Crystal record: Ca2HfTiO6 (P4/mbm)

This crystal was built from Ca2HfTiO6 (I4/m; itself made from SrTiO3 by substitution) by rearranging the Ti and Hf atoms into a pattern of space group P4/mbm.

VASP relaxed the cell in HSE06, with PBE PAW potentials (O, Ca_sv, Ti_sv, Hf_pv), a 520 eV cutoff, Gaussian smearing of 0.02 eV, 25% exact exchange screened at 0.2 1/Å, and energies, forces and stresses corrected to twice the k-points along each axis by r2SCAN's change. That geometry also served for G0W0@r2SCAN (VASP).

Computing times, on virtual CPUs of a shared AMD EPYC server
Method | k-points | One run
HSE06 (VASP) | 3×3×2 | 22 min on 16 CPUs
r2SCAN (VASP) | 4×4×3 | 3.4 min on 4 CPUs
rSCAN (VASP) | 4×4×3 | 7.8 min on 2 CPUs
DD-RSH-CAM (VASP) | 2×2×2 | 8.4 min on 12 CPUs
G0W0@r2SCAN (VASP) | 3×3×2 | 31 min on 16 CPUs
evGW0@r2SCAN (VASP) | 2×2×1 | 6.8 min on 16 CPUs
G0W0+BSE (VASP) | 4×4×3 | 18 min on 16 CPUs
One run is the wall time to compute the 20-atom cell from scratch, at fixed geometry with those k-points, plus any analysis of its bands, orbitals and charges, which differs between methods. One run of DD-RSH-CAM (VASP) leaves out the run for its permittivity. Semilocal runs correct the energies, forces and stresses of HSE06 (VASP) for a coarse k-mesh, and a single run's time leaves them out. The time of a method with +BSE in its name includes its semilocal bands and screening, but not the run whose gap it borrows.

A machine-learned potential finds that this structure, once disturbed, distorts and gains at least 33 meV per atom. The G0W0@r2SCAN gap is rough, as its basis and k-mesh aren't fully converged. The HSE06 k-mesh is coarse, which can put its gap about 0.05 eV off.

data_Ca2HfTiO6
_symmetry_space_group_name_H-M 'P4/mbm'
_symmetry_Int_Tables_number 127
_cell_length_a 5.502
_cell_length_b 5.502
_cell_length_c 7.931
_cell_angle_alpha 90
_cell_angle_beta 90
_cell_angle_gamma 90
loop_
_atom_site_label
_atom_site_fract_x
_atom_site_fract_y
_atom_site_fract_z
O1 0.174 0.326 0.5
O2 0.3001 0.1999 0
O3 0 0 0.241
Ca1 0 0.5 0.2385
Ti1 0 0 0
Hf1 0 0 0.5

Property | HSE06 | G0W0@r2SCAN
Band gap (eV) | 3.76 | 4.13
Formation energy (eV/atom) | −3.393 | n/a
Volume per atom (Å³) | 12.00 | n/a

In HSE06 the gap is direct in this ordered cell; the valence edge is mainly O p; the conduction edge is mainly Ti d. The self-consistent evGW0@r2SCAN in the program VASP gives a band gap of 4.56 eV. Local-orbital optB88-vdW in the program SIESTA disagrees on the band gap, giving 2.05 eV. LDA in the program GPAW disagrees on the band gap, giving 2.13 eV. Excitons were added by the Bethe-Salpeter equation (G0W0+BSE, in VASP), on r2SCAN bands moved rigidly to the gap of G0W0@r2SCAN. The equation's k-mesh and limited bands can put its refractive index 5% off, or 10% near the absorption edge. Too narrow a borrowed gap puts the excitons too low by as much, and an index too high. In G0W0+BSE, the mean refractive index at 589 nm is 2.18.

At 0 K, the machine-learned potential MACE-MPA-0+D3(BJ) finds it unstable, with imaginary vibration at the zone centre (down to 155i cm⁻¹). In HSE06 another ordering, of space group I4/m, lies 5 meV/atom lower.